Relaxed structures: WN

In WN, every N atom was replaced by C or P. Each began in the structure of WN, and the atoms and the lattice relaxed within its symmetry.

WN (P-6m2), relaxed in LDA (VASP):
{"group": "P-6m2", "cell": {"a": 2.837, "c": 2.861}, "sites": [["N", "1e", "2/3", "1/3", 0], ["W", "1b", 0, 0, 0.5]]}

WC (P-6m2), relaxed in LDA (VASP):
{"group": "P-6m2", "cell": {"a": 2.891, "c": 2.819}, "sites": [["C", "1e", "2/3", "1/3", 0], ["W", "1b", 0, 0, 0.5]]}

WP (P-6m2), relaxed in LDA (VASP):
{"group": "P-6m2", "cell": {"a": 3.204, "c": 3.181}, "sites": [["P", "1e", "2/3", "1/3", 0], ["W", "1b", 0, 0, 0.5]]}

WC (P-6m2), held on the lattice of WN, relaxed in LDA (VASP):
{"group": "P-6m2", "cell": {"a": 2.837, "c": 2.861}, "sites": [["C", "1e", "2/3", "1/3", 0], ["W", "1b", 0, 0, 0.5]]}
